Monoclinic Mg17La2Mn4 from first principles

The starting structure is that of Mg17Ce2Ru4 (I-42m), with Ru replaced by Mn, and Ce replaced by La.

Method
VASP relaxed the atoms and the lattice in PBE, with PBE PAW potentials (Mg, Mn_pv, La), a 520 eV cutoff, Gaussian smearing of 0.1 eV and 4×4×4 k-points along the computed cell's own vectors. The spins are collinear and spin–orbit coupling is left out, so no moment has an orbital part. An atom's moment is the part within a sphere round it, so the atoms' moments needn't add up to the cell's. In a test, such moments on V to Ni lay typically 0.2 to 0.4 μB from measured ordered moments. In a test, a search of spin orders like the one below ended with antiparallel spins for three in four known antiferromagnets, and with parallel ones for seven in eight ferromagnets.

Computing times, on virtual CPUs of a shared Intel Xeon server
Method | k-points | Work | Runs | Total CPU time
PBE (VASP) | 4×4×4 | 1 cell of 23 atoms, relaxed | 25 | 23 h
A total includes any relaxation, mostly from another method's geometry, and further runs for band edges, spin states, other properties or references, whose cells and meshes can differ.

A machine-learned potential finds that the relaxed structure, once disturbed, distorts and gains about 6 meV per atom or more. The PBE formation energy is against the pure elements, each relaxed by the same method, and has no fitted corrections. In a test on known compounds, such values lay typically 0.05 eV per atom from measured enthalpies, and over 0.18 in one case of ten.

Structure
The crystal is monoclinic, Cm (No. 8), with a = 10.142 Å, b = 14.487 Å, c = 8.641 Å, β = 125.1°. These and the sites are of the conventional cell, and the computed one has 23 atoms.

Element | Site | Position | Spin moment in PBE (μB)
Mg | 2a | 0.9566, 0, 0.0013 | 0.00
Mg | 4b | 0.3376, 0.1596, 0.6775 | 0.00
Mg | 4b | 0.1692, 0.3378, 0.3292 | −0.02
Mg | 4b | 0.4471, 0.2840, 0.0025 | −0.02
Mg | 2a | 0.8648, 0, 0.5759 | 0.00
Mg | 2a | 0.2919, 0, 0.4330 | 0.00
Mg | 4b | 0.0559, 0.1804, 0.7257 | 0.00
Mg | 4b | 0.3317, 0.1760, 0.2679 | −0.02
Mg | 4b | 0.1499, 0.3798, 0.6672 | −0.02
Mg | 4b | 0.4793, 0.3852, 0.3378 | 0.00
Mn | 4b | 0.1812, 0.3174, 0.0041 | 3.01
Mn | 2a | 0.5282, 0, 0.3634 | 3.29
Mn | 2a | 0.1628, 0, 0.6460 | −1.97
La | 2a | 0.2771, 0, 0.9684 | 0.02
La | 2a | 0.6149, 0, 0.9882 | −0.16

Results
Net spin moment of the 23-atom cell: PBE gives 6.88 μB
Formation energy: PBE gives 0.146 eV/atom
Volume: PBE gives 22.59 Å³ per atom

In PBE the state given has antiparallel spins that don't cancel, and no gap or one of under 0.1 eV. Its spins started with sizes of 4 μB on Mn. The crystal was first relaxed from a start with parallel spins, and two other patterns of signs were then tried at that geometry. The lower lay 16 meV per atom of Mn below the first state, so it was relaxed in its turn and is the one given. The first had parallel spins, with a net moment of 9.75 μB for this cell. An order that wasn't tried may lie lower. The relaxation kept the symmetry of the atoms and their starting spins. Any distortions of under 0.02 Å were then averaged out. The crystal started in the space group I-42m and ended in Cm. That change may belong to this one state at 0 K, and need not be seen in a sample.

As the formation energy is positive, the crystal is unstable against its elements in this method.